Relaxed structures: MoSSe

Sheets with different numbers of (100) layers were taken from layered MoSSe, stacked as in the bulk. Indices refer to the conventional cell of the ordered crystal (C2/m). On the hexagonal axes of the simpler crystal in which S and Se aren't told apart, (100) is of the type {0001}. Each sheet stands free in vacuum, and its atoms and in-plane lattice relaxed.

MoSSe (C2/m), relaxed in PBE+D3(BJ) (GPAW):
{"group": "C2/m", "cell": {"a": 25.47, "b": 3.211, "c": 5.549, "beta": 101.44}, "sites": [["Mo", "4i", 0.1247, 0.5, 0.9593], ["Mo", "4i", 0.1247, 0, 0.4583], ["S", "4i", 0.0637, 0, 0.7361], ["S", "4i", 0.1859, 0.5, 0.3481], ["Se", "4i", 0.0557, 0.5, 0.2305], ["Se", "4i", 0.1934, 0, 0.8543]]}

A sheet of MoSSe (C2/m), 1 layer, relaxed in PBE+D3(BJ) (GPAW):
6
Lattice="5.5565 0 0 0 3.2149 0 0 0 16.4418" pbc="T T F"
Se 0.995 1.607 6.499
S 3.773 0 6.702
Mo 1.921 0 8.223
Mo 4.699 1.607 8.225
S 0.995 1.607 9.746
Se 3.773 0 9.949

A sheet of MoSSe (C2/m), 2 layers, relaxed in PBE+D3(BJ) (GPAW):
12
Lattice="5.5535 0 0 0 3.2126 0 0 0 22.7141" pbc="T T F"
Se 0.992 1.606 6.488
S 3.769 0 6.692
Mo 1.916 0 8.211
Mo 4.697 1.606 8.216
S 0.995 1.606 9.74
Se 3.765 0 9.932
Se 4.821 1.606 12.782
S 2.038 0 12.974
Mo 3.89 0 14.498
Mo 1.117 1.606 14.503
S 4.817 1.606 16.022
Se 2.04 0 16.226
